Relaxed structures: AgAl

One point defect at a time was put into AgAl: Al vacancy; Ag vacancy. The perfect cell has 32 atoms. Its lattice was held, and the atoms relaxed.

A neutral Al vacancy in AgAl (Pmmn), 32-atom cell, relaxed in r2SCAN (VASP):
{"group": "Imm2", "cell": {"a": 9.436, "b": 11.605, "c": 9.521}, "sites": [["Ag", "4c", 0.2485, 0, 0.8008], ["Ag", "4c", 0.2497, 0.5, 0.8022], ["Ag", "4d", 0, 0.1247, 0.6976], ["Ag", "4d", 0, 0.1255, 0.1984], ["Ag", "4d", 0, 0.3745, 0.6975], ["Ag", "4d", 0, 0.3752, 0.1975], ["Ag", "8e", 0.2476, 0.2484, 0.3029], ["Al", "2a", 0, 0, 0.9534], ["Al", "2b", 0, 0.5, 0.452], ["Al", "2b", 0, 0.5, 0.953], ["Al", "4d", 0, 0.2452, 0.4536], ["Al", "4d", 0, 0.2522, 0.9526], ["Al", "8e", 0.2438, 0.1223, 0.5463], ["Al", "8e", 0.248, 0.1244, 0.0483]]}

A neutral Al vacancy in AgAl (Pmmn), 32-atom cell, relaxed in PBEsol (VASP):
{"group": "Imm2", "cell": {"a": 9.429, "b": 11.578, "c": 9.429}, "sites": [["Ag", "4c", 0.249, 0, 0.8019], ["Ag", "4c", 0.25, 0.5, 0.802], ["Ag", "4d", 0, 0.1245, 0.6987], ["Ag", "4d", 0, 0.1251, 0.1981], ["Ag", "4d", 0, 0.3743, 0.6964], ["Ag", "4d", 0, 0.375, 0.1967], ["Ag", "8e", 0.2478, 0.2486, 0.3031], ["Al", "2a", 0, 0, 0.9526], ["Al", "2b", 0, 0.5, 0.4503], ["Al", "2b", 0, 0.5, 0.9511], ["Al", "4d", 0, 0.2433, 0.4516], ["Al", "4d", 0, 0.2521, 0.9514], ["Al", "8e", 0.2426, 0.1215, 0.5474], ["Al", "8e", 0.2485, 0.125, 0.0498]]}

A neutral Ag vacancy in AgAl (Pmmn), 32-atom cell, relaxed in r2SCAN (VASP):
{"group": "Imm2", "cell": {"a": 9.436, "b": 11.605, "c": 9.521}, "sites": [["Ag", "2a", 0, 0, 0.5542], ["Ag", "2b", 0, 0.5, 0.0551], ["Ag", "2b", 0, 0.5, 0.5495], ["Ag", "4d", 0, 0.2416, 0.0518], ["Ag", "4d", 0, 0.2486, 0.5511], ["Ag", "8e", 0.2481, 0.3752, 0.9509], ["Ag", "8e", 0.2483, 0.1246, 0.9475], ["Al", "4c", 0.2432, 0, 0.1978], ["Al", "4c", 0.2479, 0, 0.706], ["Al", "4d", 0, 0.1187, 0.2937], ["Al", "4d", 0, 0.1267, 0.8002], ["Al", "4d", 0, 0.3717, 0.296], ["Al", "4d", 0, 0.3766, 0.7965], ["Al", "8e", 0.2484, 0.2455, 0.2021]]}

A neutral Ag vacancy in AgAl (Pmmn), 32-atom cell, relaxed in PBEsol (VASP):
{"group": "Imm2", "cell": {"a": 9.429, "b": 11.578, "c": 9.429}, "sites": [["Ag", "2a", 0, 0, 0.5551], ["Ag", "2b", 0, 0.5, 0.0551], ["Ag", "2b", 0, 0.5, 0.5509], ["Ag", "4d", 0, 0.242, 0.0526], ["Ag", "4d", 0, 0.248, 0.5523], ["Ag", "8e", 0.2482, 0.3754, 0.9498], ["Ag", "8e", 0.2493, 0.125, 0.9467], ["Al", "4c", 0.2417, 0, 0.1953], ["Al", "4c", 0.2484, 0, 0.704], ["Al", "4d", 0, 0.119, 0.2954], ["Al", "4d", 0, 0.1254, 0.8036], ["Al", "4d", 0, 0.3719, 0.2978], ["Al", "4d", 0, 0.3763, 0.7981], ["Al", "8e", 0.2488, 0.2461, 0.2004]]}
